Crystal record: HfSc3Ni2 (Fmm2)

This crystal was built from Sc2Co (I4/mcm) by replacing 25% of the Sc by Hf in an ordered pattern, then replacing Co by Ni.

r2SCAN: meta-GGA DFT, gave the structure
HSE06: hybrid DFT, relaxed for itself
PBEsol: plane-wave DFT, relaxed for itself
SevenNet-0: machine-learned potential, relaxed for itself

Computing times, on virtual CPUs of a shared AMD EPYC server
Method | k-points | One run
r2SCAN | 9×9×9 | 2.4 min on 1 CPU
PBEsol | 9×9×9 | 73 s on 1 CPU
r2SCAN (second run) | 9×9×9 | 2.1 min on 1 CPU
HSE06 | 7×7×7 | 2.3 min on 6 CPUs
HSEsol | 7×7×7 | 68 s on 6 CPUs
SevenNet-0 | n/a | under 1 s on 1 CPU
PBEsol+DMFT (w2dynamics) | 8×8×8 | not given
One run is the wall time to compute the 6-atom cell from scratch, at fixed geometry with those k-points, plus any analysis of its bands, orbitals and charges, which differs between methods. DMFT's k-points and times are for primitive cells, which can have fewer atoms, and one run covers its bands and all the iterations of its loop.

The properties listed below are for a state with no moment on Ni. HSE06 tends to make a metal's bands too wide and its moments too large, so a GGA is often nearer to measurement. The density of states is a broadened average over interpolated bands, and can be 20% or more from the value at the Fermi level itself.

The crystal is orthorhombic (Fmm2). Its primitive cell in extended XYZ format, in Å:
6
Lattice="-6.3505 -0.1406 0 -3.2456 -3.2456 2.7817 -3.1049 3.1049 2.7817" pbc="T T T"
Hf -8.342 0.973 2.782
Sc -4.315 -1.21 2.782
Sc -7.516 -2.214 2.782
Sc -5.178 1.94 2.782
Ni -6.376 -0.166 1.391
Ni -6.376 -0.166 4.172

Method | Formation energy (eV/atom) | Volume per atom (Å³) | Density of states at E_F (states/eV per atom) | Highest phonon at Γ (cm⁻¹)
r2SCAN | −0.264 | 18.69 | 1.49 | 222
HSE06 | −0.246 | 18.91 | 1.03 | 220
PBEsol | −0.281 | 18.09 | 1.63 | 222
SevenNet-0 | −0.347 | 18.94 | n/a | 179

It has no band gap in r2SCAN, and the states at the Fermi level are mainly Sc d and Hf d. It has none in HSE06 or HSEsol either. Dynamical mean-field theory (PBEsol+DMFT in w2dynamics; U = 8.5 eV and J = 0.93 eV on Ni d) describes the paramagnet at 600 K. Such results depend on U and J. The paramagnet is a Fermi liquid. It has a mass enhancement of 1.1 and no large unscreened d moment.

At 0 K, r2SCAN finds no imaginary vibration at the zone centre, though PBEsol finds almost no stiffness against one strain.